Relaxed structures: SrSi2

One point defect at a time was put into SrSi2: Si vacancy; Sr vacancy; B interstitial. The perfect cell has 24 atoms. Its lattice was held, and the atoms relaxed.

SrSi2 (P4132), relaxed in r2SCAN (VASP):
{"group": "P4_132", "cell": {"a": 6.54}, "sites": [["Si", "8c", 0.0784, 0.0784, 0.0784], ["Sr", "4a", 0.125, 0.625, 0.875]]}

A neutral Si vacancy in SrSi2 (P4132), 24-atom cell, relaxed in r2SCAN (VASP):
{"group": "R3", "cell": {"a": 9.249, "c": 22.654}, "sites": [["Si", "3a", 0, 0, 0.0424], ["Si", "3a", 0, 0, 0.5326], ["Si", "3a", 0, 0, 0.8339], ["Si", "9b", 0.0516, 0.4476, 0.4865], ["Si", "9b", 0.0553, 0.4448, 0.9859], ["Si", "9b", 0.1135, 0.3843, 0.7212], ["Si", "9b", 0.1141, 0.3892, 0.221], ["Sr", "3a", 0, 0, 0.2071], ["Sr", "3a", 0, 0, 0.6855], ["Sr", "9b", 0.0819, 0.6718, 0.1019], ["Sr", "9b", 0.0866, 0.6723, 0.6043]]}

A neutral Si vacancy in SrSi2 (P4132), 24-atom cell, relaxed in PBEsol (VASP):
{"group": "R3", "cell": {"a": 9.182, "c": 22.492}, "sites": [["Si", "3a", 0, 0, 0.0416], ["Si", "3a", 0, 0, 0.5335], ["Si", "3a", 0, 0, 0.8341], ["Si", "9b", 0.0499, 0.4467, 0.4867], ["Si", "9b", 0.0557, 0.2687, 0.3198], ["Si", "9b", 0.1114, 0.3824, 0.7202], ["Si", "9b", 0.1148, 0.387, 0.2219], ["Sr", "3a", 0, 0, 0.2045], ["Sr", "3a", 0, 0, 0.6845], ["Sr", "9b", 0.0813, 0.6727, 0.1025], ["Sr", "9b", 0.0875, 0.672, 0.604]]}

A neutral Sr vacancy in SrSi2 (P4132), 24-atom cell, relaxed in r2SCAN (VASP):
{"group": "R32", "cell": {"a": 9.249, "c": 22.654}, "sites": [["Si", "6c", 0, 0, 0.1514], ["Si", "6c", 0, 0, 0.3556], ["Si", "18f", 0.0526, 0.4496, 0.8008], ["Si", "18f", 0.0532, 0.2782, 0.6307], ["Sr", "3b", 0, 0, 0.5], ["Sr", "18f", 0.0179, 0.7541, 0.7477]]}

A neutral Sr vacancy in SrSi2 (P4132), 24-atom cell, relaxed in PBEsol (VASP):
{"group": "R32", "cell": {"a": 9.182, "c": 22.492}, "sites": [["Si", "6c", 0, 0, 0.1527], ["Si", "6c", 0, 0, 0.3551], ["Si", "18f", 0.0516, 0.4511, 0.8014], ["Si", "18f", 0.0539, 0.4423, 0.2974], ["Sr", "3b", 0, 0, 0.5], ["Sr", "18f", 0.0188, 0.7549, 0.7478]]}

A neutral B interstitial in SrSi2 (P4132), 24-atom cell, relaxed in r2SCAN (VASP):
25
Lattice="6.5398 0 6.5398 0 6.5398 6.5398 0 -6.5398 6.5398" pbc="T T T"
Si 2.85 -0.637 3.638
Si 2.326 0.997 5.229
Sr 0.84 -2.565 5.626
Sr 0.783 3.933 5.687
Si 0.664 0.432 6.742
Si 0.499 -6.066 6.926
Sr 4.074 -0.906 7.261
Si 5.413 2.109 7.555
Si 1.076 -1.111 8.538
Si 1.199 5.41 8.554
Sr 2.457 2.426 8.881
Sr 2.205 -4.168 8.954
Si 6.044 -2.562 9.338
Si 2.712 -0.544 10.226
Sr 5.81 0.666 10.402
Si 4.427 4.308 10.81
Si 4.367 -2.086 10.948
Si 2.087 1.092 11.825
Si 4.029 2.471 12.338
Si 3.796 -3.803 12.474
B 5.728 1.661 12.97
Sr 4.163 -0.718 13.782
Si 4.962 2.475 14.533
Si 6.017 -2.789 15.715
Sr 5.673 0.793 17.109

A neutral B interstitial in SrSi2 (P4132), 24-atom cell, relaxed in PBEsol (VASP):
25
Lattice="6.4929 0 6.4929 0 6.4929 6.4929 0 -6.4929 6.4929" pbc="T T T"
Si 2.838 -0.599 3.595
Si 2.31 1.014 5.191
Sr 0.862 -2.55 5.593
Sr 0.769 3.893 5.646
Si 0.638 0.425 6.686
Si 0.471 -6.038 6.866
Sr 4.045 -0.922 7.222
Si 5.363 2.088 7.516
Si 1.06 -1.103 8.48
Si 1.222 5.373 8.466
Sr 2.438 2.398 8.822
Sr 2.194 -4.133 8.861
Si 6.048 -2.552 9.281
Si 2.698 -0.545 10.151
Sr 5.777 0.656 10.321
Si 4.38 4.288 10.748
Si 4.354 -2.077 10.863
Si 2.048 1.086 11.727
Si 3.947 2.473 12.268
Si 3.761 -3.751 12.402
B 5.665 1.659 12.824
Sr 4.149 -0.713 13.681
Si 4.964 2.425 14.445
Si 5.976 -2.78 15.623
Sr 5.62 0.797 17.018
